Relaxed structures: CrMnO4

One point defect at a time was put into CrMnO4: O vacancy (next to 2 Cr and 1 Mn); O vacancy (next to 1 Cr and 2 Mn); Mn vacancy. The perfect cell has 24 atoms. Its lattice was held, and the atoms relaxed.

A neutral O vacancy (next to 2 Cr and 1 Mn) in CrMnO4 (Cmmm), 24-atom cell, spin-polarized, relaxed in PBEsol:
{"group": "Imm2", "cell": {"a": 6.207, "b": 11.396, "c": 6.201}, "sites": [["Cr", "4d", 0, 0.1351, 0.5102], ["Cr", "4d", 0, 0.3774, 0.5012], ["Mn", "2a", 0, 0, 0.9852], ["Mn", "2b", 0, 0.5, 0.9994], ["Mn", "4d", 0, 0.2501, 0.0041], ["O", "2a", 0, 0, 0.6672], ["O", "2b", 0, 0.5, 0.3015], ["O", "2b", 0, 0.5, 0.6975], ["O", "4d", 0, 0.2498, 0.7011], ["O", "4d", 0, 0.254, 0.3026], ["O", "8e", 0.1949, 0.1248, 0.0095], ["O", "8e", 0.2, 0.3767, 0.9923]]}

A neutral O vacancy (next to 1 Cr and 2 Mn) in CrMnO4 (Cmmm), 24-atom cell, spin-polarized, relaxed in PBEsol:
{"group": "Imm2", "cell": {"a": 6.201, "b": 11.396, "c": 6.207}, "sites": [["Cr", "2a", 0, 0, 0.4562], ["Cr", "2b", 0, 0.5, 0.4987], ["Cr", "4d", 0, 0.2516, 0.5068], ["Mn", "4d", 0, 0.1352, 0.0078], ["Mn", "4d", 0, 0.3785, 0.0029], ["O", "2a", 0, 0, 0.1738], ["O", "2b", 0, 0.5, 0.1995], ["O", "2b", 0, 0.5, 0.8046], ["O", "4d", 0, 0.254, 0.8059], ["O", "4d", 0, 0.2551, 0.2028], ["O", "8e", 0.1934, 0.1205, 0.505], ["O", "8e", 0.2016, 0.3763, 0.4976]]}

A neutral Mn vacancy in CrMnO4 (Cmmm), 24-atom cell, spin-polarized, relaxed in PBEsol:
{"group": "Immm", "cell": {"a": 6.201, "b": 6.207, "c": 11.396}, "sites": [["Cr", "4j", 0, 0.5, 0.1256], ["Cr", "4j", 0, 0.5, 0.3794], ["Mn", "2c", 0, 0, 0.5], ["Mn", "4i", 0, 0, 0.2472], ["O", "4e", 0.1829, 0.5, 0.5], ["O", "4f", 0.1945, 0.5, 0], ["O", "8l", 0, 0.1939, 0.3756], ["O", "8l", 0, 0.2237, 0.1432], ["O", "8m", 0.2026, 0.5, 0.2602]]}
